Relaxed structures from a DFT study of interstitial Ar in HfO2 (P42/nmc)

They can include metastable forms and reference structures, such as a clean host or a free molecule. Learned potentials proposed many of the starting structures, and made any amorphous part.

A periodic cell (ArHf20O40), relaxed in DD-RSH-CAM:
61
Lattice="3.5764 7.1528 -5.2019 3.5764 7.1528 5.2019 7.1528 -3.5764 -5.2019" pbc="T T T"
O 9.678 2.656 -8.03
O 8.085 4.652 -7.519
Hf 9.861 4.398 -6.524
Hf 6.333 4.49 -6.493
Hf 9.897 7.933 -6.335
O 6.563 6.32 -5.668
O 10.026 2.645 -5.504
O 6.083 2.717 -5.494
O 13.269 9.799 -5.499
O 9.881 6.067 -5.341
O 4.5 4.646 -5.091
O 8.028 1.05 -4.984
O 8.079 4.309 -4.989
O 11.533 7.955 -4.881
O 7.558 -2.663 -4.727
O 8.547 8.025 -4.722
Hf 4.443 2.83 -4.058
Hf 11.626 9.839 -4.103
Hf 8.04 -0.71 -4.001
Hf 8.06 6.066 -4.004
Ar 6.265 8.04 -3.906
Hf 4.621 -0.864 -3.753
Hf 4.283 6.246 -3.812
Hf 11.479 6.232 -3.753
Hf 8.238 9.844 -3.81
Hf 8.043 2.68 -3.709
O 6.238 5.757 -3.095
O 6.281 10.323 -3.084
O 2.691 2.51 -3.015
O 9.93 2.589 -2.933
O 6.164 2.767 -2.923
O 9.997 9.86 -2.824
O 6.438 -0.921 -2.724
O 9.659 6.286 -2.724
O 4.28 4.426 -2.472
O 8.241 11.665 -2.474
O 8.013 1.039 -2.312
O 8.087 4.326 -2.318
O 11.589 7.859 -2.309
O 4.598 0.783 -2.228
O 4.537 7.751 -2.152
O 7.985 8.348 -2.146
Hf 2.682 0.892 -1.624
Hf 6.145 4.412 -1.479
Hf 6.378 11.684 -1.479
Hf 2.613 4.445 -1.29
Hf 9.814 8.118 -1.319
Hf 9.777 4.588 -1.134
Hf 6.259 8.051 -0.988
O 2.391 2.615 -0.46
O 6.149 6.134 -0.387
O 6.367 9.964 -0.378
O 6.404 2.722 -0.293
O 9.795 6.45 -0.138
O 4.444 4.293 0.114
O 8.136 4.568 0.314
O 7.879 8.041 0.405
O 4.642 8.056 0.404
Hf 4.5 6.113 1.141
O 6.254 6.429 2.182
O 4.344 8.153 2.971

A periodic cell (ArHf20O40, charge -1, net moment 1 μB), relaxed in DD-RSH-CAM:
61
Lattice="3.5764 7.1528 -5.2019 3.5764 7.1528 5.2019 7.1528 -3.5764 -5.2019" pbc="T T T"
O 9.665 2.673 -8.016
O 8.071 4.673 -7.523
Hf 9.846 4.397 -6.536
Hf 6.335 4.476 -6.483
Hf 9.902 7.919 -6.326
O 6.531 6.311 -5.674
O 6.062 2.704 -5.49
O 10.047 2.659 -5.501
O 13.255 9.801 -5.51
O 9.893 6.054 -5.334
O 4.497 4.636 -5.106
O 8.047 1.063 -4.997
O 8.061 4.297 -5.003
O 11.529 7.95 -4.868
O 7.555 -2.656 -4.735
O 8.548 8.018 -4.73
Hf 4.43 2.831 -4.062
Hf 11.625 9.839 -4.1
Hf 8.042 -0.73 -3.991
Hf 8.058 6.087 -3.994
Ar 6.263 8.042 -3.906
Hf 4.303 6.249 -3.821
Hf 8.217 9.842 -3.82
Hf 4.621 -0.85 -3.75
Hf 8.043 2.68 -3.711
Hf 11.478 6.219 -3.749
O 6.232 5.756 -3.087
O 6.288 10.326 -3.077
O 2.688 2.488 -3.026
O 9.935 2.586 -2.945
O 6.158 2.77 -2.935
O 10.008 9.84 -2.811
O 6.427 -0.917 -2.71
O 9.669 6.281 -2.708
O 4.269 4.414 -2.48
O 8.254 11.678 -2.481
O 8.015 1.052 -2.301
O 8.084 4.312 -2.307
O 11.602 7.838 -2.311
O 4.598 0.785 -2.215
O 4.529 7.784 -2.145
O 7.994 8.315 -2.14
Hf 2.683 0.892 -1.605
Hf 6.132 4.407 -1.487
Hf 6.392 11.689 -1.488
Hf 2.612 4.459 -1.279
Hf 9.827 8.12 -1.33
Hf 9.772 4.602 -1.126
Hf 6.259 8.052 -1.007
O 2.425 2.624 -0.466
O 6.151 6.135 -0.4
O 6.365 9.965 -0.391
O 6.416 2.718 -0.305
O 9.784 6.462 -0.13
O 4.449 4.304 0.098
O 8.139 4.573 0.325
O 7.858 8.045 0.416
O 4.665 8.052 0.416
Hf 4.514 6.112 1.137
O 6.258 6.451 2.172
O 4.344 8.151 2.984

A periodic cell (ArHf20O40, charge -2), relaxed in DD-RSH-CAM:
61
Lattice="3.5764 7.1528 -5.2019 3.5764 7.1528 5.2019 7.1528 -3.5764 -5.2019" pbc="T T T"
O 9.673 2.602 -8.081
O 8.067 4.795 -7.555
Hf 9.728 4.266 -6.536
Hf 6.43 4.365 -6.476
Hf 9.924 7.842 -6.337
O 6.548 6.294 -5.666
O 5.912 2.693 -5.469
O 13.23 9.798 -5.528
O 10.127 2.634 -5.423
O 9.865 5.997 -5.35
O 4.439 4.657 -5.087
O 7.96 1.034 -4.939
O 8.092 4.309 -4.928
O 11.509 7.901 -4.877
O 7.527 -2.668 -4.727
O 8.543 8.005 -4.74
Hf 4.373 2.839 -4.058
Hf 11.614 9.801 -4.146
Hf 8.04 -0.739 -4.021
Hf 8.03 6.086 -4.013
Ar 6.244 8.041 -3.903
Hf 4.64 -0.824 -3.767
Hf 11.431 6.141 -3.765
Hf 4.293 6.247 -3.808
Hf 8.203 9.817 -3.811
Hf 8.06 2.67 -3.674
O 6.223 5.739 -3.083
O 6.279 10.346 -3.102
O 6.139 2.787 -2.971
O 9.958 2.571 -2.932
O 9.978 9.888 -2.891
O 6.462 -0.883 -2.735
O 9.617 6.215 -2.733
O 4.216 4.413 -2.47
O 8.282 11.646 -2.471
O 11.584 7.715 -2.382
O 8.028 1.069 -2.28
O 8.05 4.267 -2.27
O 4.615 0.79 -2.207
O 7.994 8.334 -2.156
O 4.502 7.701 -2.139
Hf 2.68 0.882 -1.626
Hf 6.066 4.354 -1.494
Hf 6.432 11.696 -1.484
Hf 2.486 4.555 -1.278
Hf 9.916 8.21 -1.345
Hf 9.733 4.625 -1.129
Hf 6.251 8.017 -0.992
O 2.361 2.627 -0.476
O 6.167 6.083 -0.408
O 6.352 9.956 -0.432
O 6.438 2.674 -0.345
O 9.786 6.481 -0.155
O 4.488 4.248 0.108
O 8.165 4.561 0.352
O 4.713 8.005 0.433
O 7.791 8.042 0.427
Hf 4.558 6.056 1.15
O 6.231 9.568 2.143
O 6.266 6.494 2.157
O 4.319 8.142 3.01

A periodic cell (ArHf20O40, charge -3, net moment 1 μB), relaxed in DD-RSH-CAM:
61
Lattice="3.5764 7.1528 -5.2019 3.5764 7.1528 5.2019 7.1528 -3.5764 -5.2019" pbc="T T T"
O 9.719 2.669 -8.071
O 8.012 4.771 -7.584
Hf 9.68 4.277 -6.557
Hf 6.416 4.319 -6.447
Hf 9.912 7.873 -6.353
O 6.447 6.275 -5.661
O 13.227 9.775 -5.516
O 5.941 2.633 -5.437
O 10.082 2.692 -5.376
O 9.87 6.017 -5.374
O 4.442 4.585 -5.087
O 8.023 0.991 -4.945
O 8.022 4.361 -4.925
O 11.493 7.919 -4.883
O 7.557 -2.684 -4.765
O 8.497 8.023 -4.797
Hf 11.618 9.799 -4.087
Hf 8.009 -0.796 -3.995
Hf 4.382 2.793 -4.024
Hf 8.058 6.156 -3.977
Ar 6.239 8.044 -3.898
Hf 8.145 9.849 -3.856
Hf 11.48 6.148 -3.803
Hf 4.355 6.218 -3.847
Hf 8.069 2.674 -3.725
O 6.255 10.319 -3.064
O 6.157 2.799 -2.965
O 6.247 5.777 -3.034
O 9.948 2.565 -2.914
O 9.932 9.816 -2.887
O 6.4 -0.873 -2.747
O 9.685 6.204 -2.749
O 4.234 4.409 -2.457
O 8.268 11.648 -2.459
O 11.641 7.744 -2.415
O 8.014 1.088 -2.283
O 8.068 4.252 -2.268
O 4.6 0.829 -2.233
O 8.016 8.227 -2.164
O 4.478 7.783 -2.134
Hf 2.685 0.883 -1.584
Hf 6.092 4.365 -1.485
Hf 6.41 11.68 -1.471
Hf 9.961 8.198 -1.372
Hf 2.5 4.601 -1.254
Hf 9.75 4.592 -1.14
Hf 6.252 8.008 -1.033
O 2.45 2.65 -0.474
O 6.209 6.093 -0.382
O 6.309 9.934 -0.415
O 6.436 2.696 -0.331
O 9.78 6.463 -0.179
O 4.475 4.322 0.106
O 8.183 4.54 0.35
O 4.725 8 0.43
O 7.774 8.041 0.423
Hf 4.554 6.099 1.187
Hf 8.173 6.32 1.396
O 6.234 9.557 2.146
O 6.268 6.511 2.162
O 4.341 8.109 2.994
